Relaxed structures from a DFT study of Fe on Al's site in AlAs (F-43m)

They can include metastable forms and reference structures, such as a clean host or a free molecule. Learned potentials proposed many of the starting structures, and made any amorphous part.

A periodic cell (Al26As27Fe, charge -1, atomic moments summing to 3.5 μB), relaxed in r2SCAN:
54
Lattice="-8.5181 0 8.5181 0 8.5181 8.5181 -8.5181 8.5181 0" pbc="T T T"
As -4.26 4.266 4.258
As -7.1 7.105 4.252
As -9.94 9.943 4.254
Al -2.838 2.84 5.678
Al -5.681 5.688 5.678
Al -8.518 8.52 5.672
As -7.096 4.262 7.095
As -9.937 7.102 7.098
As -4.254 7.104 7.098
As -12.781 9.944 7.096
As -7.096 9.941 7.098
As -9.94 12.783 7.097
Al -8.518 5.673 8.518
Al -11.364 8.52 8.517
Al -5.671 8.519 8.52
Al -14.208 11.349 8.537
Al -8.518 11.363 8.518
Al -11.353 14.203 8.54
Fe -8.514 17.007 8.521
As -9.94 4.262 9.941
As -12.782 7.105 9.938
As -7.098 7.101 9.939
As -15.642 9.943 9.912
As -9.939 9.941 9.939
As -4.255 9.943 9.941
As -12.779 12.776 9.939
As -7.097 12.783 9.938
As -9.935 15.613 9.935
Al -14.22 8.549 11.334
Al -17.016 11.349 11.346
Al -11.345 17.02 11.345
Al -11.356 5.688 11.357
Al -8.517 8.519 11.365
Al -11.364 11.358 11.366
Al -5.681 11.358 11.357
Al -14.194 14.192 11.36
Al -8.54 14.201 11.352
As -9.937 7.104 12.784
As -12.776 9.929 12.778
As -7.096 9.943 12.782
As -15.614 12.776 12.775
As -9.938 12.775 12.782
As -12.776 15.619 12.778
Al -11.333 8.548 14.222
Al -8.539 11.347 14.211
Al -14.188 11.358 14.191
Al -17.014 14.202 14.203
Al -11.358 14.19 14.196
Al -14.208 17.02 14.21
As -9.908 9.938 15.646
As -12.772 12.774 15.618
As -15.618 15.612 15.62
Al -11.343 11.346 17.017
Al -14.2 14.202 17.015

A periodic cell (Al26As27Fe, charge +1), relaxed in r2SCAN:
54
Lattice="-8.5181 0 8.5181 0 8.5181 8.5181 -8.5181 8.5181 0" pbc="T T T"
Al -2.826 2.832 0.038
Al -5.669 5.679 0.035
Al -2.845 0.044 2.843
Al -0.035 2.837 2.829
Al -5.677 2.852 2.844
Al -8.488 5.677 2.848
Al -2.845 5.686 2.847
Al -5.686 8.506 2.832
As -4.258 4.267 4.26
As -7.1 7.109 4.265
As -9.935 9.941 4.27
Al -5.673 0.044 5.674
Al -8.486 2.83 5.693
Al -2.84 2.852 5.675
Al -11.347 5.675 5.689
Al -5.675 5.685 5.67
Al -0.033 5.681 5.671
Al -8.517 8.518 5.689
Al -2.829 8.508 5.691
Al -5.68 11.349 5.683
As -7.099 4.277 7.095
As -9.935 7.102 7.099
As -4.27 7.11 7.096
As -12.762 9.941 7.099
As -7.1 9.942 7.1
As -9.935 12.774 7.101
Al -5.688 2.836 8.477
Al -8.518 5.688 8.518
Al -2.849 5.681 8.481
Al -11.345 8.518 8.519
Al -5.69 8.519 8.518
Al -8.517 11.351 8.519
Fe -8.511 16.988 8.524
As -15.713 9.854 9.839
As -9.938 4.278 9.939
As -12.767 7.11 9.939
As -7.1 7.102 9.936
As -9.936 9.942 9.937
As -4.273 9.943 9.937
As -12.781 12.77 9.943
As -7.101 12.774 9.936
As -9.876 15.686 9.873
Al -5.688 5.678 11.348
Al -8.518 8.519 11.348
Al -11.354 11.349 11.357
As -9.939 7.111 12.77
As -12.777 9.944 12.778
As -7.1 9.942 12.766
As -15.611 12.771 12.774
As -9.941 12.769 12.783
As -12.775 15.602 12.778
As -12.771 12.769 15.614
As -9.834 9.845 15.724
As -15.677 15.685 15.68

A periodic cell (Al26As27Fe, charge +1, atomic moments summing to 2.2 μB), relaxed in r2SCAN:
54
Lattice="-8.5181 0 8.5181 0 8.5181 8.5181 -8.5181 8.5181 0" pbc="T T T"
Al -5.661 5.692 0.039
Al -5.683 2.856 2.837
Al -2.833 5.658 2.837
Al -8.535 11.335 2.838
Al -2.851 0.054 2.854
Al -8.49 5.703 2.851
Al -5.637 8.495 2.885
As -4.257 4.255 4.26
As -7.088 7.101 4.287
As -9.93 9.937 4.285
Al -2.873 8.511 5.644
Al -5.67 0.055 5.662
Al -2.832 2.858 5.683
Al -11.348 5.681 5.688
Al -5.681 5.657 5.684
Al -8.51 8.513 5.701
Al -5.685 11.363 5.688
As -7.109 4.238 7.101
As -9.932 7.093 7.106
As -4.283 7.106 7.086
As -12.755 9.936 7.101
As -7.101 9.95 7.105
As -9.93 12.791 7.102
Fe -8.513 0.019 8.517
Al -5.682 2.818 8.498
Al -8.518 5.667 8.517
Al -2.851 5.7 8.479
Al -11.339 8.514 8.524
Al -5.693 8.516 8.515
Al -2.839 11.338 8.521
Al -8.515 11.368 8.521
As -9.932 4.238 9.929
As -7.106 7.096 9.928
As -15.609 9.824 9.941
As -4.276 9.94 9.933
As -9.935 9.951 9.932
As -12.779 12.78 9.941
As -7.102 12.792 9.94
As -9.909 15.675 9.901
As -12.749 7.102 9.951
Al -5.691 5.684 11.346
Al -8.523 8.516 11.337
Al -11.349 11.363 11.35
As -9.948 7.108 12.753
As -7.108 9.942 12.755
As -12.778 9.972 12.776
As -15.614 12.782 12.779
As -9.941 12.784 12.774
As -12.778 15.602 12.777
Al -8.551 5.709 14.189
Al -8.52 11.335 14.197
As -9.936 9.833 15.625
As -12.777 12.782 15.612
As -15.629 15.67 15.663

A periodic cell (Al26As27Fe, charge +1, atomic moments summing to 3.6 μB), relaxed in r2SCAN:
54
Lattice="-8.5181 0 8.5181 0 8.5181 8.5181 -8.5181 8.5181 0" pbc="T T T"
Al -5.665 5.669 0.026
Al -2.833 0.048 2.835
Al -5.676 2.84 2.843
Al -2.844 5.679 2.844
Al -5.675 8.521 2.845
Al -8.495 5.667 2.855
As -4.259 4.252 4.259
As -7.095 7.099 4.264
As -9.923 9.94 4.263
Al -5.684 0.048 5.682
Al -8.515 2.849 5.686
Al -2.842 2.839 5.675
Al -11.348 5.693 5.689
Al -5.675 5.679 5.673
Al -0.023 5.669 5.664
Al -8.509 8.519 5.685
As -7.101 4.267 7.099
As -9.933 7.11 7.103
As -4.265 7.1 7.093
As -12.774 9.939 7.111
As -7.094 9.944 7.096
As -9.939 12.762 7.095
Al -11.349 2.849 8.526
Al -5.685 2.852 8.509
Al -8.518 5.689 8.518
Al -2.851 5.67 8.49
Al -11.353 8.518 8.526
Al -5.683 8.519 8.511
Al -8.518 11.352 8.518
Fe -8.514 17.013 8.522
As -9.935 4.268 9.937
As -12.772 7.1 9.943
As -7.102 7.109 9.933
As -15.643 9.904 9.911
As -9.941 9.944 9.94
As -4.263 9.94 9.926
As -12.784 12.779 9.946
As -7.097 12.763 9.941
As -9.928 15.597 9.928
Al -5.686 5.695 11.349
Al -8.522 2.853 11.353
Al -8.526 8.518 11.352
Al -11.358 11.362 11.36
As -9.942 7.099 12.772
As -12.775 9.945 12.779
As -7.112 9.94 12.772
As -15.605 12.779 12.771
As -9.946 12.778 12.785
As -12.776 15.616 12.778
Al -11.358 8.521 14.195
Al -14.193 11.362 14.197
As -9.905 9.898 15.649
As -12.768 12.778 15.61
As -15.627 15.597 15.627

A periodic cell (Al26As27Fe, charge -3, atomic moments summing to 2.5 μB), relaxed in r2SCAN:
54
Lattice="-8.5181 0 8.5181 0 8.5181 8.5181 -8.5181 8.5181 0" pbc="T T T"
As -4.26 4.262 4.258
As -7.096 7.102 4.253
As -9.93 9.944 4.266
Al -5.694 5.68 5.689
Al -8.505 8.514 5.678
Al -11.349 11.352 5.688
As -7.098 4.247 7.093
As -9.935 7.102 7.109
As -4.247 7.097 7.097
As -12.783 9.943 7.102
As -7.089 9.951 7.092
As -9.932 12.785 7.099
Fe -8.522 0.007 8.515
Al -8.512 5.655 8.52
Al -11.362 8.517 8.527
Al -5.677 8.515 8.511
Al -8.511 11.362 8.522
Al -14.228 11.336 8.569
Al -11.315 14.218 8.561
As -9.935 4.247 9.944
As -12.789 7.099 9.937
As -7.098 7.104 9.93
As -15.653 9.902 9.901
As -9.941 9.947 9.947
As -4.251 9.941 9.932
As -12.773 12.783 9.936
As -7.099 12.791 9.941
As -9.902 15.664 9.908
Al -11.346 5.68 11.347
Al -14.238 8.556 11.329
Al -16.981 11.328 11.337
Al -5.689 11.349 11.348
Al -8.556 14.228 11.328
Al -11.33 17.002 11.347
Al -8.518 8.514 11.363
Al -11.359 11.361 11.373
Al -14.202 14.183 11.355
As -9.939 7.099 12.785
As -12.777 9.927 12.775
As -7.102 9.946 12.777
As -15.618 12.787 12.771
As -9.933 12.79 12.78
As -12.777 15.612 12.778
Al -11.32 8.552 14.223
Al -8.566 11.33 14.219
Al -14.195 11.362 14.181
Al -16.988 14.219 14.224
Al -11.353 14.182 14.202
Al -14.223 17 14.214
As -9.907 9.905 15.648
As -12.784 12.784 15.62
As -15.658 15.665 15.646
Al -11.328 11.339 16.988
Al -14.244 14.225 16.994

A periodic cell (Al26As27Fe, charge -2, atomic moments summing to 2.7 μB), relaxed in r2SCAN:
54
Lattice="-8.5181 0 8.5181 0 8.5181 8.5181 -8.5181 8.5181 0" pbc="T T T"
As -7.101 7.101 4.247
As -9.942 9.945 4.249
As -4.26 4.267 4.259
Al -5.684 5.691 5.685
Al -8.52 8.52 5.664
Al -11.354 11.356 5.683
As -7.095 4.254 7.096
As -9.938 7.1 7.098
As -4.246 7.1 7.101
As -12.788 9.944 7.094
As -7.095 9.939 7.097
As -9.938 12.787 7.097
Al -8.517 5.665 8.519
Al -11.372 8.519 8.516
Al -5.662 8.519 8.521
Fe -0.001 8.516 8.518
Al -8.517 11.368 8.518
Al -14.22 11.332 8.56
Al -11.327 14.219 8.565
As -9.94 4.254 9.941
As -12.79 7.101 9.935
As -7.096 7.1 9.94
As -15.651 9.91 9.903
As -9.939 9.939 9.94
As -4.247 9.943 9.944
As -12.777 12.778 9.933
As -7.098 12.788 9.939
As -9.901 15.653 9.903
Al -14.227 8.563 11.328
Al -16.994 11.332 11.334
Al -8.564 14.22 11.329
Al -11.331 16.99 11.335
Al -11.353 5.69 11.352
Al -8.515 8.519 11.374
Al -11.366 11.361 11.369
Al -5.682 11.356 11.354
Al -14.189 14.185 11.364
As -9.935 7.099 12.789
As -12.776 9.927 12.777
As -7.092 9.943 12.789
As -15.62 12.778 12.776
As -9.931 12.778 12.779
As -12.776 15.619 12.777
Al -11.327 8.56 14.226
Al -8.558 11.332 14.222
Al -14.184 11.362 14.187
Al -16.989 14.218 14.226
Al -11.363 14.184 14.191
Al -14.219 16.99 14.222
As -9.904 9.911 15.649
As -12.775 12.778 15.623
As -15.653 15.653 15.652
Al -11.332 11.332 16.996
Al -14.226 14.22 16.989

A periodic cell (Al26As27Fe, atomic moments summing to 4.2 μB), relaxed in r2SCAN:
54
Lattice="-8.5181 0 8.5181 0 8.5181 8.5181 -8.5181 8.5181 0" pbc="T T T"
Al -2.833 2.836 0.007
Al -5.672 5.675 0.004
Al -2.84 0.01 2.841
Al -5.679 2.845 2.84
Al -0.003 2.838 2.837
Al -8.516 5.675 2.846
Al -2.841 5.682 2.841
As -4.259 4.263 4.259
As -7.099 7.104 4.261
As -9.938 9.942 4.262
Al -5.677 0.01 5.677
Al -8.514 2.836 5.684
Al -2.839 2.844 5.678
Al -11.354 5.679 5.683
Al -5.678 5.682 5.676
Al -0.002 5.676 5.673
Al -8.517 8.52 5.68
As -7.098 4.267 7.097
As -9.937 7.103 7.1
As -4.262 7.103 7.099
As -12.773 9.942 7.097
As -7.098 9.941 7.099
As -9.937 12.779 7.099
Al -5.682 2.838 8.511
Al -8.518 5.681 8.518
Al -2.844 5.676 8.513
Al -11.357 8.52 8.518
Al -5.679 8.519 8.519
Al -8.518 11.357 8.518
Fe -8.515 17.017 8.521
As -9.937 4.267 9.94
As -12.774 7.104 9.937
As -7.099 7.103 9.937
As -15.633 9.928 9.92
As -9.938 9.941 9.938
As -4.263 9.942 9.94
As -12.781 12.776 9.941
As -7.1 12.779 9.937
As -9.94 15.617 9.939
Al -5.681 5.68 11.355
Al -14.197 8.523 11.356
Al -8.518 8.52 11.357
Al -11.358 11.356 11.36
As -9.936 7.103 12.775
As -12.775 9.942 12.779
As -7.098 9.942 12.774
As -15.611 12.776 12.773
As -9.941 12.775 12.783
As -12.776 15.614 12.778
Al -11.353 8.522 14.201
Al -14.193 11.356 14.197
As -9.916 9.923 15.64
As -12.77 12.775 15.615
As -15.614 15.617 15.616

A periodic cell (Al63As64Fe, charge -1, atomic moments summing to 3.5 μB), relaxed in r2SCAN:
128
Lattice="-11.3574 0 11.3574 0 11.3574 11.3574 -11.3574 11.3574 0" pbc="T T T"
As -9.94 9.942 4.246
As -12.779 12.777 4.248
As -4.259 4.262 4.259
As -7.1 7.103 4.258
Al -5.679 5.682 5.679
Al -8.528 8.525 5.671
Al -11.359 11.358 5.665
Al -14.19 14.193 5.672
As -7.099 4.262 7.099
As -9.939 7.099 7.097
As -4.259 7.103 7.099
As -12.778 9.941 7.096
As -7.099 9.939 7.094
As -15.618 12.78 7.094
As -9.939 12.777 7.095
As -12.777 15.62 7.096
Al -8.527 5.673 8.524
Al -11.36 8.517 8.516
Al -5.677 8.524 8.523
Al -14.2 11.356 8.515
Al -8.515 11.359 8.515
Al -17.039 14.194 8.521
Al -11.356 14.198 8.516
Al -14.19 17.044 8.523
As -9.939 4.251 9.94
As -12.777 7.099 9.938
As -7.099 7.097 9.937
As -15.619 9.94 9.938
As -9.937 9.939 9.937
As -4.254 9.937 9.937
As -18.461 12.781 9.934
As -12.778 12.778 9.937
As -7.096 12.776 9.94
As -15.617 15.622 9.936
As -9.938 15.618 9.938
As -12.777 18.466 9.94
Al -11.357 5.669 11.358
Al -14.2 8.517 11.356
Al -8.515 8.517 11.359
Al -17.049 11.358 11.356
Al -11.358 11.357 11.358
Al -5.665 11.357 11.359
Al -19.888 14.182 11.382
Al -14.2 14.199 11.358
Al -8.515 14.198 11.357
Al -17.038 17.035 11.363
Al -11.358 17.046 11.358
Al -14.19 19.885 11.382
Fe -11.356 22.704 11.359
As -12.777 4.251 12.775
As -15.616 7.097 12.778
As -9.938 7.099 12.777
As -18.462 9.938 12.778
As -12.778 9.939 12.778
As -7.096 9.94 12.778
As -21.296 12.763 12.762
As -15.619 12.777 12.776
As -9.937 12.778 12.778
As -4.255 12.781 12.781
As -18.453 15.619 12.775
As -12.777 15.618 12.777
As -7.099 15.622 12.779
As -15.624 18.451 12.776
As -9.939 18.466 12.775
As -12.784 21.306 12.763
Al -14.189 5.673 14.192
Al -17.039 8.524 14.192
Al -11.356 8.517 14.2
Al -19.888 11.383 14.181
Al -14.2 11.359 14.2
Al -8.515 11.356 14.2
Al -22.692 14.174 14.173
Al -17.04 14.197 14.199
Al -11.359 14.198 14.2
Al -5.677 14.194 14.194
Al -19.875 17.03 14.197
Al -14.199 17.039 14.199
Al -8.526 17.044 14.192
Al -17.035 19.872 14.2
Al -11.383 19.896 14.174
Al -14.188 22.69 14.184
As -12.776 7.099 15.619
As -15.617 9.938 15.621
As -9.938 9.94 15.62
As -18.452 12.775 15.618
As -12.776 12.776 15.62
As -7.098 12.78 15.621
As -21.3 15.614 15.613
As -15.614 15.615 15.618
As -9.938 15.619 15.619
As -18.458 18.454 15.618
As -12.774 18.457 15.615
As -15.622 21.296 15.62
Al -14.188 8.525 17.044
Al -17.036 11.366 17.037
Al -19.874 14.196 17.029
Al -14.198 14.195 17.044
Al -8.525 14.193 17.044
Al -22.707 17.035 17.035
Al -17.036 17.033 17.037
Al -11.365 17.035 17.038
Al -19.874 19.873 17.041
Al -14.198 19.873 17.032
Al -17.036 22.708 17.037
Al -11.356 11.357 17.05
As -12.775 9.941 18.469
As -15.619 12.774 18.456
As -9.936 12.776 18.467
As -18.458 15.615 18.456
As -12.772 15.614 18.46
As -21.299 18.457 18.457
As -15.613 18.453 18.456
As -18.451 21.296 18.453
Al -14.184 11.383 19.893
Al -17.032 14.197 19.875
Al -11.38 14.173 19.901
Al -19.873 17.039 19.875
Al -14.197 17.029 19.876
Al -22.69 19.896 19.899
Al -17.037 19.871 19.874
Al -19.885 22.69 19.889
As -12.776 12.762 21.312
As -15.619 15.618 21.299
As -18.449 18.451 21.297
As -21.289 21.305 21.309
Al -14.184 14.181 22.692
Al -17.034 17.034 22.71
Al -19.883 19.885 22.691

A periodic cell (Al63As64Fe, atomic moments summing to 4.2 μB), relaxed in r2SCAN:
128
Lattice="-11.3574 0 11.3574 0 11.3574 11.3574 -11.3574 11.3574 0" pbc="T T T"
Al -5.674 5.675 0.003
Al -5.676 2.84 2.837
Al -8.519 5.681 2.839
As -4.259 4.262 4.258
As -7.1 7.103 4.258
As -9.939 9.939 4.254
As -12.776 12.778 4.255
Al -5.679 0.006 5.678
Al -8.521 2.841 5.681
Al -2.837 2.84 5.676
Al -11.356 5.675 5.683
Al -5.679 5.682 5.678
Al -0.002 5.676 5.675
Al -14.193 8.516 5.681
Al -8.519 8.523 5.677
Al -11.357 11.357 5.675
Al -5.678 11.359 5.68
Al -8.517 14.194 5.679
As -7.099 4.263 7.098
As -9.936 7.101 7.097
As -4.259 7.103 7.099
As -12.776 9.941 7.098
As -7.099 9.94 7.098
As -15.615 12.782 7.099
As -9.939 12.777 7.098
As -12.778 15.618 7.098
Al -11.361 2.834 8.525
Al -5.681 2.84 8.519
Al -14.195 5.679 8.52
Al -8.521 5.679 8.519
Al -2.839 5.681 8.518
Al -17.035 8.517 8.522
Al -11.357 8.518 8.518
Al -5.677 8.523 8.518
Al -14.196 11.358 8.518
Al -8.518 11.358 8.518
Al -11.357 14.197 8.518
Al -5.677 14.194 8.518
Al -8.518 17.035 8.519
As -9.938 4.257 9.938
As -12.776 7.1 9.939
As -7.099 7.101 9.935
As -15.616 9.941 9.939
As -9.938 9.94 9.937
As -4.254 9.939 9.939
As -18.46 12.778 9.938
As -12.777 12.779 9.938
As -7.098 12.777 9.939
As -15.616 15.618 9.936
As -9.939 15.619 9.939
As -12.777 18.461 9.937
Al -14.19 2.834 11.355
Al -8.524 2.835 11.36
Al -11.357 5.676 11.357
Al -5.682 5.676 11.354
Al -14.197 8.519 11.358
Al -8.518 8.519 11.357
Al -17.04 11.357 11.358
Al -11.357 11.358 11.357
Al -5.675 11.357 11.357
Al -14.197 14.197 11.357
Al -8.518 14.198 11.357
Al -11.357 17.041 11.357
Al -14.195 19.878 11.361
Fe -11.356 22.708 11.358
As -12.776 4.257 12.777
As -15.617 7.101 12.779
As -9.939 7.1 12.775
As -18.461 9.939 12.776
As -12.777 9.94 12.777
As -7.099 9.941 12.776
As -21.31 12.764 12.762
As -15.617 12.777 12.775
As -9.938 12.779 12.777
As -4.255 12.777 12.777
As -18.457 15.616 12.779
As -12.776 15.619 12.775
As -7.099 15.618 12.778
As -15.619 18.452 12.776
As -9.938 18.461 12.777
As -12.77 21.305 12.768
Al -14.195 5.679 14.195
Al -8.52 5.679 14.195
Al -17.038 8.522 14.196
Al -11.358 8.519 14.197
Al -5.68 8.518 14.194
Al -19.88 11.361 14.192
Al -14.197 11.358 14.197
Al -8.518 11.359 14.196
Al -22.711 14.193 14.191
Al -17.037 14.193 14.198
Al -11.358 14.198 14.197
Al -14.195 17.035 14.197
Al -11.362 19.878 14.194
Al -14.195 22.712 14.195
As -12.779 7.101 15.617
As -15.617 9.94 15.616
As -9.939 9.941 15.616
As -18.457 12.775 15.616
As -12.776 12.777 15.617
As -7.1 12.782 15.616
As -21.293 15.615 15.615
As -15.616 15.617 15.616
As -9.938 15.618 15.616
As -18.455 18.456 15.616
As -12.775 18.453 15.619
As -15.619 21.292 15.62
Al -14.196 8.523 17.038
Al -8.521 8.517 17.034
Al -11.358 11.357 17.039
Al -14.197 14.194 17.037
Al -17.036 17.035 17.036
As -12.776 9.939 18.461
As -15.614 12.776 18.458
As -9.938 12.777 18.46
As -18.456 15.617 18.457
As -12.779 15.614 18.458
As -21.296 18.453 18.453
As -15.617 18.456 18.456
As -18.453 21.292 18.453
Al -14.191 11.361 19.881
Al -22.71 19.878 19.878
Al -19.877 22.712 19.877
As -12.761 12.761 21.312
As -15.614 15.614 21.293
As -18.453 18.453 21.298
As -21.303 21.305 21.303
Al -19.878 19.878 22.711

A periodic cell (Al26As27Fe, net moment 5 μB), relaxed in HSE06:
54
Lattice="-8.5181 0 8.5181 0 8.5181 8.5181 -8.5181 8.5181 0" pbc="T T T"
Al -5.672 5.676 0.002
Al -2.84 0.012 2.841
Al -5.679 2.842 2.84
Al -8.518 5.676 2.846
As -4.259 4.267 4.259
As -7.096 7.104 4.255
As -9.933 9.944 4.26
Al -5.678 0.012 5.678
Al -8.523 2.834 5.688
Al -2.839 2.842 5.678
Al -11.354 5.674 5.682
Al -5.68 5.684 5.68
Al -8.515 8.517 5.679
As -7.099 4.263 7.097
As -9.937 7.102 7.098
As -4.255 7.105 7.095
As -12.775 9.944 7.101
As -7.097 9.943 7.098
As -9.937 12.782 7.098
Al -11.347 2.834 8.516
Al -5.686 2.836 8.518
Al -8.518 5.678 8.519
Al -2.844 5.677 8.515
Al -11.357 8.517 8.52
Al -5.677 8.517 8.517
Al -8.518 11.358 8.519
Fe -8.515 17.015 8.521
As -9.938 4.262 9.939
As -12.78 7.105 9.941
As -7.098 7.102 9.938
As -15.626 9.93 9.928
As -9.938 9.943 9.938
As -4.26 9.945 9.935
As -12.779 12.775 9.937
As -7.099 12.783 9.938
As -9.945 15.612 9.945
Al -8.515 2.836 11.35
Al -11.355 5.684 11.356
Al -5.68 5.675 11.356
Al -14.198 8.53 11.357
Al -8.52 8.517 11.358
Al -11.358 11.356 11.361
As -9.94 7.105 12.781
As -12.775 9.94 12.778
As -7.102 9.945 12.777
As -15.616 12.775 12.775
As -9.936 12.775 12.781
As -12.776 15.617 12.778
Al -8.519 5.677 14.192
Al -11.353 8.531 14.201
Al -14.193 11.356 14.196
As -9.924 9.926 15.632
As -12.773 12.774 15.619
As -15.608 15.612 15.61

A periodic cell (Al26As27Fe, charge -1, net moment 4 μB), relaxed in HSE06:
54
Lattice="-8.5181 0 8.5181 0 8.5181 8.5181 -8.5181 8.5181 0" pbc="T T T"
As -7.101 7.102 4.243
As -9.938 9.945 4.249
As -4.26 4.268 4.258
Al -5.679 5.695 5.679
Al -8.518 8.517 5.668
Al -11.355 11.356 5.681
As -7.092 4.263 7.091
As -9.938 7.101 7.098
As -4.244 7.102 7.101
As -12.787 9.944 7.097
As -7.099 9.941 7.098
As -9.939 12.789 7.095
Al -8.517 5.67 8.519
Al -11.367 8.518 8.519
Al -5.668 8.518 8.518
Al -14.212 11.349 8.542
Al -8.518 11.368 8.518
Al -11.351 14.2 8.547
Fe -8.514 17.01 8.521
As -9.944 4.263 9.945
As -12.793 7.102 9.935
As -7.096 7.101 9.94
As -9.937 9.941 9.939
As -4.249 9.943 9.939
As -15.62 9.951 9.933
As -12.782 12.774 9.934
As -7.097 12.79 9.941
As -9.949 15.605 9.947
Al -14.212 8.552 11.342
Al -17.011 11.349 11.342
Al -11.346 17.014 11.348
Al -11.357 5.695 11.357
Al -8.517 8.517 11.369
Al -11.363 11.36 11.365
Al -5.681 11.355 11.355
Al -14.192 14.188 11.363
Al -8.55 14.201 11.351
As -9.935 7.101 12.793
As -12.775 9.934 12.779
As -7.097 9.944 12.787
As -15.621 12.773 12.773
As -9.932 12.771 12.784
As -12.776 15.623 12.778
Al -11.34 8.55 14.214
Al -8.543 11.346 14.215
Al -14.188 11.36 14.191
Al -17.005 14.201 14.204
Al -11.36 14.188 14.193
Al -14.207 17.014 14.207
As -9.931 9.946 15.624
As -12.769 12.772 15.622
As -15.604 15.605 15.607
Al -11.339 11.346 17.013
Al -14.202 14.199 17.006

A periodic cell (Al26As27Fe, charge -2, net moment 3 μB), relaxed in HSE06:
54
Lattice="-8.5181 0 8.5181 0 8.5181 8.5181 -8.5181 8.5181 0" pbc="T T T"
Fe 0 0 0
As -7.099 7.099 4.237
As -9.944 9.943 4.244
As -4.259 4.269 4.259
Al -5.686 5.694 5.685
Al -8.518 8.517 5.659
Al -11.35 11.357 5.686
As -7.093 4.249 7.095
As -9.94 7.1 7.096
As -4.238 7.097 7.1
As -12.791 9.943 7.091
As -7.096 9.941 7.097
As -9.939 12.8 7.098
Al -8.518 5.661 8.519
Al -11.377 8.517 8.519
Al -5.658 8.517 8.52
Al -8.517 11.375 8.519
Al -14.222 11.328 8.566
Al -11.328 14.221 8.576
As -9.942 4.248 9.943
As -12.799 7.099 9.937
As -7.095 7.099 9.941
As -15.64 9.921 9.915
As -9.938 9.941 9.94
As -4.243 9.944 9.945
As -12.78 12.775 9.928
As -7.097 12.801 9.939
As -9.91 15.644 9.912
Al -14.225 8.572 11.328
Al -16.989 11.329 11.332
Al -8.575 14.221 11.33
Al -11.33 16.982 11.331
Al -11.35 5.694 11.35
Al -8.517 8.516 11.378
Al -11.369 11.365 11.371
Al -5.686 11.356 11.35
Al -14.186 14.182 11.368
As -9.937 7.098 12.799
As -12.776 9.926 12.778
As -7.091 9.943 12.793
As -15.626 12.775 12.774
As -9.926 12.774 12.782
As -12.776 15.628 12.778
Al -11.328 8.569 14.227
Al -8.563 11.329 14.224
Al -14.182 11.364 14.185
Al -16.979 14.22 14.225
Al -11.366 14.181 14.188
Al -14.223 16.982 14.224
As -9.915 9.922 15.638
As -12.772 12.774 15.628
As -15.643 15.643 15.642
Al -11.33 11.328 16.99
Al -14.225 14.221 16.978

A periodic cell (Al26As27Fe, charge +1, net moment 4 μB), relaxed in HSE06:
54
Lattice="-8.5181 0 8.5181 0 8.5181 8.5181 -8.5181 8.5181 0" pbc="T T T"
Al -5.66 5.669 0.024
Al -2.832 0.048 2.833
Al -5.678 2.843 2.841
Al -2.84 5.679 2.841
Al -8.497 5.668 2.86
As -4.26 4.256 4.259
As -7.09 7.103 4.26
As -9.924 9.941 4.264
Al -5.686 0.048 5.684
Al -8.52 2.847 5.688
Al -2.84 2.843 5.676
Al -11.348 5.691 5.689
Al -5.678 5.68 5.677
Al -0.022 5.67 5.66
Al -8.509 8.516 5.683
As -7.102 4.263 7.099
As -9.934 7.108 7.103
As -4.261 7.103 7.089
As -12.772 9.941 7.11
As -7.095 9.941 7.096
As -9.936 12.767 7.099
Al -11.347 2.846 8.52
Al -5.686 2.85 8.514
Al -8.517 5.687 8.518
Al -2.856 5.671 8.492
Al -11.355 8.517 8.527
Al -5.681 8.517 8.511
Al -8.517 11.35 8.519
Fe -8.514 17.018 8.522
As -9.935 4.263 9.935
As -12.775 7.103 9.947
As -7.102 7.109 9.934
As -15.632 9.916 9.924
As -9.941 9.941 9.941
As -4.263 9.942 9.925
As -12.783 12.775 9.946
As -7.099 12.769 9.938
As -9.938 15.581 9.939
Al -5.686 5.694 11.349
Al -8.519 2.851 11.351
Al -14.194 8.529 11.361
Al -8.526 8.517 11.354
Al -11.359 11.357 11.361
As -9.947 7.103 12.775
As -12.775 9.94 12.779
As -7.112 9.942 12.773
As -15.606 12.776 12.772
As -9.946 12.775 12.784
As -12.776 15.62 12.778
Al -11.356 8.53 14.197
Al -14.192 11.357 14.197
As -9.916 9.91 15.637
As -12.769 12.775 15.61
As -15.616 15.581 15.615

A periodic cell (Al26As27Fe, net moment 5 μB), relaxed in DD-RSH-CAM:
54
Lattice="-8.5181 0 8.5181 0 8.5181 8.5181 -8.5181 8.5181 0" pbc="T T T"
Al -5.667 5.67 0.001
Al -2.845 0.008 2.846
Al -5.679 2.841 2.84
Al -8.518 5.67 2.851
As -4.259 4.267 4.259
As -7.097 7.103 4.256
As -9.935 9.944 4.259
Al -5.673 0.008 5.673
Al -8.52 2.842 5.68
Al -2.839 2.841 5.678
Al -11.355 5.676 5.681
Al -5.68 5.683 5.679
Al -8.516 8.518 5.679
Al -5.676 11.356 5.679
As -7.098 4.264 7.097
As -9.937 7.102 7.098
As -4.257 7.104 7.096
As -12.776 9.944 7.1
As -7.098 9.942 7.099
As -9.938 12.782 7.097
Al -11.355 2.841 8.518
Al -5.679 2.843 8.518
Al -8.517 5.678 8.519
Al -2.849 5.671 8.516
Al -11.357 8.517 8.519
Al -5.678 8.518 8.518
Al -8.518 11.358 8.519
Fe -8.515 17.017 8.521
As -9.938 4.264 9.939
As -12.779 7.104 9.94
As -7.098 7.102 9.938
As -9.938 9.942 9.938
As -4.259 9.944 9.936
As -15.605 9.951 9.948
As -12.779 12.776 9.94
As -7.098 12.782 9.939
As -9.959 15.596 9.959
Al -8.516 2.843 11.358
Al -11.356 5.683 11.357
Al -5.679 5.676 11.356
Al -14.191 8.525 11.363
Al -8.519 8.518 11.358
Al -11.357 11.357 11.359
As -9.939 7.104 12.78
As -12.776 9.944 12.778
As -7.101 9.944 12.777
As -15.613 12.776 12.776
As -9.94 12.775 12.781
As -12.776 15.615 12.778
Al -8.518 5.671 14.187
Al -11.36 8.526 14.194
As -9.945 9.948 15.61
As -12.773 12.775 15.615
As -15.594 15.596 15.596
